Relaxed structures: Pb2BrI3

In Pb2BrI3, every Pb atom was replaced by Ca, Sr or Sn. Each began in the structure of Pb2BrI3, and the atoms and the lattice relaxed within its symmetry.

Ca2BrI3 (P3m1), held on the lattice of Pb2BrI3, relaxed in PBE+D3(BJ) (VASP):
{"group": "P3m1", "cell": {"a": 4.522, "c": 13.653}, "sites": [["Br", "1b", "1/3", "2/3", 0.6178], ["Ca", "1b", "1/3", "2/3", 0.9946], ["Ca", "1c", "2/3", "1/3", 0.5147], ["I", "1a", 0, 0, 0.3845], ["I", "1a", 0, 0, 0.8655], ["I", "1c", "2/3", "1/3", 0.123]]}
